Computed properties of Ag3RuF7 (Cm)

Ag3RuF7 was modelled from Ag3MnF7 (Cm) by replacing Mn by Ti, then replacing Ti by Ru.

Method
Our DFT code relaxed the cell in PBEsol, with our DFT code's soft PAW datasets, plane waves to 420 eV, Gaussian smearing of 0.1 eV. That geometry also served for the hybrid HSE06 (our DFT code). A copy was also relaxed with the machine-learned potential SevenNet-0.

Computing times, on virtual CPUs of a shared AMD EPYC server
Method | k-points | One run
PBEsol (our DFT code) | 6×6×6 | 2.5 min on 1 CPU
r2SCAN (VASP) | 6×6×6 | not given
B3LYP (VASP) | 3×3×3 | not given
HSE06 (our DFT code) | 6×6×6 | 1.9 min on 12 CPUs
SevenNet-0 | n/a | under 1 s on 1 CPU
PBEsol+DMFT (w2dynamics) | 6×6×6 | not given
One run is the wall time to compute the 11-atom cell from scratch, at fixed geometry with those k-points, plus any analysis of its bands, orbitals and charges, which differs between methods. DMFT's k-points and times are for primitive cells, which can have fewer atoms, and one run covers its bands and all the iterations of its loop.

Bulk Ag3RuF7 was computed with parallel spins. At its relaxed geometry under PBEsol, the lower of two antiparallel starts ends within 15 meV per magnetic atom, so the true order is left open.

Structure
The crystal is monoclinic (Cm). Its primitive cell in extended XYZ format, in Å:
11
Lattice="4.3159 -3.5943 0.1768 4.3159 3.5943 0.1768 -3.3926 0 4.928" pbc="T T T"
F 2.618 0 1.227
F 2.537 0 4.14
F 7.518 0 1.717
F 4.926 -1.384 1.44
F 4.926 1.384 1.44
F 0.325 1.4 4.017
F 0.325 -1.4 4.017
Ru 4.312 0 0.278
Ag -2.835 0 4.806
Ag 2.527 -2.016 2.873
Ag 2.527 2.016 2.873

Ru has 6 F at 1.91 to 1.94 Å.

Properties
Property | Method and value
Band gap (eV) | PBEsol gives 0.00, HSE06 gives 1.96
Formation energy (eV/atom) | PBEsol gives −1.254
Spin moment per atom (μB) | PBEsol gives 0.18, HSE06 gives 0.18
Volume per atom (Å³) | PBEsol gives 14.29, SevenNet-0 gives 15.69
Harmonic-mean electron mass (m_e) | HSE06 gives 2.840

It has no band gap in PBEsol. r2SCAN in our DFT code has no result, as it relaxes the parent to another structure. Dynamical mean-field theory (PBEsol+DMFT in w2dynamics; U = 4.8 eV and J = 0.62 eV on Ru d; a static U of 12 eV on F p) describes the paramagnet at 600 K. Such results depend on U and J, and some true Mott insulators stay metals. The paramagnet is a Fermi liquid. It has a mass enhancement of 1.1 and unscreened d moments of up to 0.9 μB.

Stability
At 0 K, SevenNet-0 finds it unstable against strain.